Relaxed structures: NbMoS4

One point defect at a time was put into NbMoS4: Nb vacancy; S-on-Nb antisite; Nb-on-Mo antisite. The perfect cell has 24 atoms. Its lattice was held, and the atoms relaxed.

A neutral Nb vacancy in NbMoS4 (P-6m2), 24-atom cell, relaxed in PBE+D3(BJ) (GPAW):
{"group": "P-6m2", "cell": {"a": 6.448, "c": 11.946}, "sites": [["Mo", "1d", "1/3", "2/3", 0.5], ["Mo", "3k", 0.3335, 0.1667, 0.5], ["Nb", "3j", 0.5053, 0.0107, 0], ["S", "2g", 0, 0, 0.3713], ["S", "2h", "1/3", "2/3", 0.1303], ["S", "6n", 0.0004, 0.5002, 0.3712], ["S", "6n", 0.3396, 0.1698, 0.1332]]}

A neutral S-on-Nb antisite in NbMoS4 (P-6m2), 24-atom cell, relaxed in PBE+D3(BJ) (GPAW):
24
Lattice="6.4479 0 0 -3.224 5.5841 0 0 0 11.946" pbc="T T T"
Nb 4.822 0.955 0.02
Nb -0.054 3.699 0.02
Nb 3.25 3.699 0.02
S -0.026 1.797 1.611
S 3.222 1.797 1.611
S 1.598 4.651 1.598
S -1.626 4.497 1.651
S -0.013 3.717 4.449
S 3.209 3.717 4.449
S 1.598 0.919 4.452
S 4.822 0.926 4.451
Mo -0.012 1.856 5.99
Mo 3.208 1.856 5.99
Mo -1.626 4.643 5.989
Mo 1.598 4.646 5.989
S 1.598 0.919 7.527
S 4.822 0.925 7.527
S -0.013 3.718 7.53
S 3.208 3.718 7.53
S -0.04 1.82 10.348
S 3.236 1.82 10.348
S -1.626 4.519 10.349
S 1.598 4.659 10.388
S 1.598 1.654 11.926

A neutral Nb-on-Mo antisite in NbMoS4 (P-6m2), 24-atom cell, relaxed in PBE+D3(BJ) (GPAW):
{"group": "P-6m2", "cell": {"a": 6.448, "c": 11.946}, "sites": [["Mo", "3k", 0.0013, 0.5007, 0.5], ["Nb", "1b", 0, 0, 0.5], ["Nb", "1e", "2/3", "1/3", 0], ["Nb", "3j", 0.1667, 0.3335, 0], ["S", "2g", 0, 0, 0.1329], ["S", "2i", "2/3", "1/3", 0.3722], ["S", "6n", 0.1692, 0.3384, 0.3703], ["S", "6n", 0.5001, 0.0002, 0.1334]]}
